Relaxed structures: Cd2Hg3Te5

In Cd2Hg3Te5, every Cd atom was replaced by Mg, Zn or Pb. Each began in the structure of Cd2Hg3Te5, and the atoms and the lattice relaxed within its symmetry.

Zn2Hg3Te5 (I-4m2), relaxed in r2SCAN:
{"group": "I-4m2", "cell": {"a": 4.504, "c": 32.108}, "sites": [["Hg", "2b", 0, 0, 0.5], ["Hg", "4e", 0, 0, 0.3032], ["Te", "2c", 0, 0.5, 0.25], ["Te", "4f", 0, 0.5, 0.0535], ["Te", "4f", 0, 0.5, 0.6433], ["Zn", "4e", 0, 0, 0.0984]]}

Pb2Hg3Te5 (I-4m2), unstable to distortion according to a learned potential, relaxed in r2SCAN:
{"group": "I-4m2", "cell": {"a": 4.768, "c": 35.424}, "sites": [["Hg", "2b", 0, 0, 0.5], ["Hg", "4e", 0, 0, 0.2945], ["Pb", "4e", 0, 0, 0.1027], ["Te", "2c", 0, 0.5, 0.25], ["Te", "4f", 0, 0.5, 0.0449], ["Te", "4f", 0, 0.5, 0.6606]]}

Pb2Hg3Te5 (I-4m2), held on the lattice of Cd2Hg3Te5, relaxed in r2SCAN:
{"group": "I-4m2", "cell": {"a": 4.651, "c": 32.736}, "sites": [["Hg", "2b", 0, 0, 0.5], ["Hg", "4e", 0, 0, 0.2942], ["Pb", "4e", 0, 0, 0.1028], ["Te", "2c", 0, 0.5, 0.25], ["Te", "4f", 0, 0.5, 0.0447], ["Te", "4f", 0, 0.5, 0.661]]}

Pb2Hg3Te5 (I-4m2), held on the lattice of Cd2Hg3Te5, relaxed in PBEsol:
{"group": "I-4m2", "cell": {"a": 4.607, "c": 32.391}, "sites": [["Hg", "2b", 0, 0, 0.5], ["Hg", "4e", 0, 0, 0.2944], ["Pb", "4e", 0, 0, 0.1028], ["Te", "2c", 0, 0.5, 0.25], ["Te", "4f", 0, 0.5, 0.0446], ["Te", "4f", 0, 0.5, 0.661]]}
